Relaxed structures: HfZrO4

One point defect at a time was put into HfZrO4: Hf vacancy; Hf interstitial. The perfect cell has 24 atoms. Its lattice was held, and the atoms relaxed.

A neutral Hf interstitial in HfZrO4 (P-4m2), 24-atom cell, relaxed in PBE (VASP):
{"group": "I-4m2", "cell": {"a": 7.211, "c": 10.509}, "sites": [["Hf", "2a", 0, 0, 0], ["Hf", "2b", 0, 0, 0.5], ["Hf", "2c", 0, 0.5, 0.25], ["Hf", "4f", 0, 0.5, 0.5123], ["O", "8i", 0, 0.2352, 0.3599], ["O", "8i", 0, 0.2358, 0.8673], ["O", "8i", 0, 0.2558, 0.6104], ["O", "8i", 0, 0.2638, 0.1101], ["Zr", "8h", 0.2365, 0.2635, 0.75]]}
